Relaxed structures: YHfSb

Films of YHfSb were cut with (001) or (100) faces. Each has the bulk's composition, and bare surfaces. Indices refer to the conventional cell of the ordered crystal (P4/nmm). The in-plane lattice was held at the bulk's, and all atoms relaxed.

YHfSb (P4/nmm), relaxed in TM (VASP):
{"group": "P4/nmm", "origin": 2, "cell": {"a": 4.248, "c": 8.106}, "sites": [["Hf", "2a", 0.25, 0.75, 0], ["Sb", "2c", 0.25, 0.25, 0.2605], ["Y", "2c", 0.25, 0.25, 0.6485]]}

YHfSb (P4/nmm), relaxed in LDA (SIESTA):
{"group": "P4/nmm", "origin": 2, "cell": {"a": 4.192, "c": 8.059}, "sites": [["Hf", "2a", 0.25, 0.75, 0], ["Sb", "2c", 0.25, 0.25, 0.263], ["Y", "2c", 0.25, 0.25, 0.6479]]}

The (001) surface of YHfSb (P4/nmm), 8.1 Å film, relaxed in r2SCAN (our DFT code):
6
Lattice="4.2855 0 0 0 4.2855 0 0 0 18.6919" pbc="T T F"
Y 0 2.143 6.752
Sb 2.143 0 7.142
Hf 0 0 9.346
Hf 2.143 2.143 9.346
Sb 0 2.143 11.55
Y 2.143 0 11.94

The (001) surface of YHfSb (P4/nmm), 8.1 Å film, relaxed in PBEsol (our DFT code):
6
Lattice="4.2347 0 0 0 4.2347 0 0 0 18.6919" pbc="T T F"
Y 0 2.117 6.769
Sb 2.117 0 7.167
Hf 0 0 9.346
Hf 2.117 2.117 9.346
Sb 0 2.117 11.525
Y 2.117 0 11.923

The (001) surface of YHfSb (P4/nmm), 8.1 Å film, relaxed in TM (VASP):
6
Lattice="4.2486 0 0 0 4.2486 0 0 0 18.6919" pbc="T T F"
Y 0 2.124 6.762
Sb 2.124 0 7.182
Hf 0 0 9.346
Hf 2.124 2.124 9.346
Sb 0 2.124 11.51
Y 2.124 0 11.93

The (001) surface of YHfSb (P4/nmm), 8.1 Å film, relaxed in LDA (SIESTA):
6
Lattice="4.1923 0 0 0 4.1923 0 0 0 18.6919" pbc="T T F"
Y 0 2.096 6.785
Sb 2.096 0 7.16
Hf 0 0 9.346
Hf 2.096 2.096 9.346
Sb 0 2.096 11.532
Y 2.096 0 11.907

The (100) surface of YHfSb (P4/nmm), 8.5 Å film, relaxed in r2SCAN (our DFT code):
12
Lattice="4.2855 0 0 0 8.1752 0 0 0 19.3528" pbc="T T F"
Sb 0 2.155 6.343
Y 0 5.467 6.416
Hf 2.143 0.033 6.517
Y 2.143 2.804 8.51
Sb 2.143 5.995 8.62
Hf 0 8.168 8.615
Hf 2.143 0.007 10.737
Sb 0 2.18 10.732
Y 0 5.371 10.843
Hf 0 8.142 12.835
Y 2.143 2.708 12.937
Sb 2.143 6.02 13.01

The (100) surface of YHfSb (P4/nmm), 8.5 Å film, relaxed in PBEsol (our DFT code):
12
Lattice="4.2347 0 0 0 8.1007 0 0 0 19.3528" pbc="T T F"
Sb 0 2.093 6.37
Y 0 5.346 6.519
Hf 2.117 8.093 6.542
Y 2.117 2.801 8.521
Hf 0 8.091 8.617
Sb 2.117 5.944 8.657
Hf 2.117 0.01 10.736
Sb 0 2.157 10.696
Y 0 5.3 10.832
Hf 0 0.008 12.81
Y 2.117 2.755 12.834
Sb 2.117 6.007 12.983

The (100) surface of YHfSb (P4/nmm), 8.5 Å film, relaxed in TM (VASP):
12
Lattice="4.2486 0 0 0 8.1065 0 0 0 19.3528" pbc="T T F"
Sb 0 2.08 6.351
Y 0 5.341 6.506
Hf 2.124 8.089 6.521
Y 2.124 2.802 8.525
Hf 0 8.098 8.61
Sb 2.124 5.967 8.654
Hf 2.124 0.009 10.743
Sb 0 2.14 10.699
Y 0 5.304 10.827
Hf 0 0.017 12.832
Y 2.124 2.766 12.847
Sb 2.124 6.026 13.002

The (100) surface of YHfSb (P4/nmm), 8.5 Å film, relaxed in LDA (SIESTA):
12
Lattice="4.1923 0 0 0 8.0565 0 0 0 19.3528" pbc="T T F"
Sb 0 2.061 6.374
Y 0 5.307 6.556
Hf 2.096 8.035 6.616
Y 2.096 2.784 8.511
Hf 0 8.043 8.642
Sb 2.096 5.888 8.68
Hf 2.096 0.014 10.711
Sb 0 2.169 10.673
Y 0 5.272 10.842
Hf 0 0.021 12.736
Y 2.096 2.749 12.797
Sb 2.096 5.995 12.979
